Relaxed structures: PbCdSSe

One point defect at a time was put into PbCdSSe: S vacancy; S interstitial. The perfect cell has 28 atoms. Its lattice was held, and the atoms relaxed.

PbCdSSe (R3m), relaxed in r2SCAN+rVV10 (VASP):
{"group": "R3m", "cell": {"a": 4.018, "c": 20.969}, "sites": [["Cd", "3a", 0, 0, 0.1873], ["Pb", "3a", 0, 0, 0.0128], ["S", "3a", 0, 0, 0.5858], ["Se", "3a", 0, 0, 0.7717]]}

PbCdSSe (R3m), relaxed in rev-vdW-DF2 (VASP):
{"group": "R3m", "cell": {"a": 4.038, "c": 21.012}, "sites": [["Cd", "3a", 0, 0, 0.1874], ["Pb", "3a", 0, 0, 0.0127], ["S", "3a", 0, 0, 0.5858], ["Se", "3a", 0, 0, 0.7718]]}

A neutral S vacancy in PbCdSSe (R3m), 28-atom cell, relaxed in r2SCAN+rVV10 (VASP):
{"group": "R3", "cell": {"a": 10.63, "c": 20.969}, "sites": [["Cd", "3a", 0, 0, 0.5293], ["Cd", "9b", 0.0504, 0.8009, 0.1976], ["Cd", "9b", 0.1424, 0.4304, 0.5267], ["Pb", "3a", 0, 0, 0.7007], ["Pb", "9b", 0.0519, 0.8126, 0.3677], ["Pb", "9b", 0.1514, 0.4423, 0.7063], ["S", "9b", 0.0506, 0.8049, 0.7916], ["S", "9b", 0.1442, 0.4271, 0.1285], ["Se", "3a", 0, 0, 0.933], ["Se", "9b", 0.0559, 0.8134, 0.6109], ["Se", "9b", 0.1483, 0.4295, 0.9389]]}

A neutral S vacancy in PbCdSSe (R3m), 28-atom cell, relaxed in rev-vdW-DF2 (VASP):
{"group": "R3", "cell": {"a": 10.682, "c": 21.012}, "sites": [["Cd", "3a", 0, 0, 0.4705], ["Cd", "9b", 0.046, 0.2366, 0.1404], ["Cd", "9b", 0.1348, 0.7161, 0.4694], ["Pb", "3a", 0, 0, 0.299], ["Pb", "9b", 0.0426, 0.225, 0.9613], ["Pb", "9b", 0.1455, 0.7183, 0.2985], ["S", "9b", 0.0509, 0.2393, 0.5382], ["S", "9b", 0.1399, 0.7174, 0.875], ["Se", "3a", 0, 0, 0.0663], ["Se", "9b", 0.052, 0.2383, 0.7269], ["Se", "9b", 0.1466, 0.7234, 0.0558]]}

A neutral S interstitial in PbCdSSe (R3m), 28-atom cell, relaxed in r2SCAN+rVV10 (VASP):
29
Lattice="2.009 -5.7994 6.9895 4.0179 4.6395 6.9895 -6.0269 1.1599 6.9895" pbc="T T T"
Se -0.123 0.009 4.571
Pb 1.907 0.894 6.494
Pb -1.985 1.224 6.829
Pb -0.026 -2.314 6.897
S 2.939 2.64 8.361
S -0.006 0.033 8.62
S -3.834 0.071 8.59
S 1.98 -3.341 8.674
S 1.383 3.884 8.746
Cd -0.01 -4.436 10.149
Cd -2 -1.122 10.071
Cd 2.037 -1.053 10.052
Cd -4.095 2.315 10.051
Cd -0.145 2.289 10.176
Cd 4.256 2.239 10.424
Se -3.902 -2.359 11.74
Se -0.062 -2.246 11.673
Se 1.97 1.253 11.673
Se -1.996 1.128 11.76
Se -0.076 4.699 11.834
Se 3.922 -2.341 11.916
Pb 1.821 -1.023 13.518
Pb -0.053 2.369 13.832
Pb -2 -1.178 13.855
S 2.008 1.249 15.585
S -0.112 -2.347 15.707
S -1.859 0.978 15.651
Cd 0.047 -0.039 17.1
Pb 0.023 0.002 20.677

A neutral S interstitial in PbCdSSe (R3m), 28-atom cell, relaxed in rev-vdW-DF2 (VASP):
29
Lattice="2.0188 -5.8278 7.0041 4.0376 4.6622 7.0041 -6.0564 1.1656 7.0041" pbc="T T T"
Se -0.141 0.003 4.599
Pb 1.912 0.88 6.511
Pb -2.005 1.232 6.824
Pb -0.029 -2.334 6.876
S 2.94 2.636 8.383
S 0.003 0.031 8.634
S -3.868 0.075 8.627
S 1.998 -3.366 8.699
S 1.382 3.912 8.779
Cd -2.006 -1.134 10.068
Cd 2.051 -1.06 10.076
Cd -4.108 2.336 10.075
Cd -0.005 -4.444 10.156
Cd -0.145 2.291 10.184
Cd 4.313 2.263 10.427
Se -0.073 -2.257 11.705
Se 1.987 1.271 11.7
Se -3.913 -2.372 11.784
Se -1.995 1.121 11.78
Se 3.943 -2.358 11.938
Se -0.074 4.727 11.869
Pb 1.829 -1.023 13.557
Pb -0.056 2.382 13.841
Pb -2.008 -1.175 13.885
S 2.009 1.245 15.62
S -0.101 -2.347 15.738
S -1.875 1.003 15.688
Cd 0.038 -0.039 17.14
Pb 0.015 -0.002 20.744
